Crystal record: Y6Pb3GeSi4 (P1)

This crystal was derived from Y3Ge2Si2 (C2/m) by replacing 75% of the Ge by Pb in an ordered pattern.

The geometry is from r2SCAN (VASP, 500 eV cutoff). Values from PBEsol (Quantum ESPRESSO) and the machine-learned potential PET-OMAD-S follow a separate relaxation.

Computing times, on virtual CPUs of a shared Intel Xeon server
Method | k-points | One run
r2SCAN (VASP) | 6×5×4 | not given
r2SCAN (GPAW) | 6×5×4 | 18 min on 8 CPUs
PBEsol (Quantum ESPRESSO) | 6×5×4 | not given
PET-OMAD-S | n/a | under 1 s on 1 CPU
One run is the wall time to compute the 14-atom cell from scratch, at fixed geometry with those k-points, plus any analysis of its bands, orbitals and charges, which differs between methods.

The density of states is a broadened average over interpolated bands, and can be 20% or more from the value at the Fermi level itself.

Property | r2SCAN | PBEsol | PET-OMAD-S
Formation energy (eV/atom) | −0.662 | −0.642 | −0.641
Volume per atom (Å³) | 23.95 | 23.05 | 23.14
Bulk modulus (GPa) | n/a | n/a | 70
Density of states within 0.4 eV of E_F (states/eV per atom) | 0.43 | 0.47 | n/a

It has no band gap in r2SCAN.

At 0 K, PET-OMAD-S finds no imaginary vibration in a supercell of 28 atoms. Its r2SCAN energy of mixing from Y3Ge2Si2 and Y3Pb2Si2 in the C2/m structure is +14 meV/atom.

The crystal is triclinic (P1). Its primitive cell in extended XYZ format, in Å:
14
Lattice="5.5673 -2.1068 -0.1382 2.1369 2.1133 7.0689 -5.577 -6.3457 0.1413" pbc="T T T"
Si -2.432 -6.33 0.594
Si 2.981 -4.232 0.427
Si 4.711 0.021 6.527
Si -0.864 -2.136 6.611
Pb 2.661 0.009 4.771
Pb 2.714 -4.226 4.652
Pb -0.575 -2.129 2.378
Ge -0.626 -6.34 2.303
Y 0.031 -8.375 0.085
Y -0.018 -4.309 0.072
Y 5.256 -2.021 4.512
Y -0.308 -4.325 4.64
Y -3.247 -4.275 2.491
Y 2.464 -2.046 2.373